Relaxed structures: UCuPO

Films of UCuPO with (100) faces were cut to different thicknesses. Each has the bulk's composition, and bare surfaces. The in-plane lattice was held at the bulk's, and all atoms relaxed.

UCuPO (P4/nmm), spin-polarized, relaxed in rVV10:
{"group": "P4/nmm", "origin": 2, "cell": {"a": 3.794, "c": 8.326}, "sites": [["Cu", "2a", 0.25, 0.75, 0], ["O", "2b", 0.25, 0.75, 0.5], ["P", "2c", 0.25, 0.25, 0.1765], ["U", "2c", 0.25, 0.25, 0.6636]]}

The (100) surface of UCuPO (P4/nmm), 3.7 Å film, spin-polarized, relaxed in PBEsol:
8
Lattice="3.7004 0 0 0 8.1407 0 0 0 14.8502" pbc="T T F"
P 1.85 6.967 6.302
Cu 0 0.123 6.48
O 0 3.645 6.516
U 1.85 2.612 7.153
U 0 5.529 7.697
O 1.85 4.495 8.334
Cu 1.85 8.018 8.371
P 0 1.173 8.548

The (100) surface of UCuPO (P4/nmm), 3.7 Å film, spin-polarized, relaxed in rVV10:
8
Lattice="3.7941 0 0 0 8.3259 0 0 0 14.8502" pbc="T T F"
P 1.897 7.114 6.249
Cu 0 0.115 6.496
O 0 3.707 6.508
U 1.897 2.667 7.147
U 0 5.659 7.704
O 1.897 4.619 8.342
Cu 1.897 8.211 8.354
P 0 1.212 8.601

The (100) surface of UCuPO (P4/nmm), 5.6 Å film, spin-polarized, relaxed in PBEsol:
12
Lattice="3.7004 0 0 0 8.1407 0 0 0 16.7004" pbc="T T F"
O 0 3.72 6.195
P 1.85 6.81 6.525
U 1.85 2.772 6.641
Cu 0 8.105 6.624
Cu 1.85 0.092 8.35
P 0 1.541 8.35
O 1.85 4.176 8.35
U 0 5.574 8.35
U 1.85 2.772 10.059
Cu 0 8.105 10.076
P 1.85 6.81 10.176
O 0 3.72 10.505

The (100) surface of UCuPO (P4/nmm), 5.6 Å film, spin-polarized, relaxed in rVV10:
12
Lattice="3.7941 0 0 0 8.3259 0 0 0 16.7004" pbc="T T F"
O 0 3.759 6.081
P 1.897 6.987 6.435
U 1.897 2.852 6.57
Cu 0 8.279 6.576
Cu 1.897 0.083 8.35
P 0 1.57 8.35
O 1.897 4.269 8.35
U 0 5.753 8.35
U 1.897 2.852 10.131
Cu 0 8.279 10.125
P 1.897 6.987 10.266
O 0 3.759 10.619

The (100) surface of UCuPO (P4/nmm), 7.4 Å film, spin-polarized, relaxed in PBEsol:
16
Lattice="3.7004 0 0 0 8.1407 0 0 0 18.5506" pbc="T T F"
O 0 3.744 6.335
P 1.85 6.829 6.508
U 1.85 2.694 6.726
Cu 0 8.092 6.66
U 0 5.421 8.179
O 1.85 4.087 8.337
Cu 1.85 0.021 8.414
P 0 1.488 8.411
P 1.85 6.653 10.14
Cu 0 8.119 10.137
O 0 4.054 10.214
U 1.85 2.719 10.371
U 0 5.447 11.824
Cu 1.85 0.049 11.891
P 0 1.312 12.042
O 1.85 4.397 12.216

The (100) surface of UCuPO (P4/nmm), 7.4 Å film, spin-polarized, relaxed in rVV10:
16
Lattice="3.7941 0 0 0 8.3259 0 0 0 18.5506" pbc="T T F"
O 0 3.794 6.251
P 1.897 6.994 6.407
Cu 0 8.264 6.602
U 1.897 2.748 6.653
U 0 5.552 8.13
O 1.897 4.173 8.296
Cu 1.897 0.002 8.385
P 0 1.51 8.389
P 1.897 6.816 10.162
Cu 0 8.324 10.166
O 0 4.152 10.254
U 1.897 2.774 10.421
Cu 1.897 0.061 11.948
U 0 5.578 11.897
P 0 1.332 12.144
O 1.897 4.532 12.3
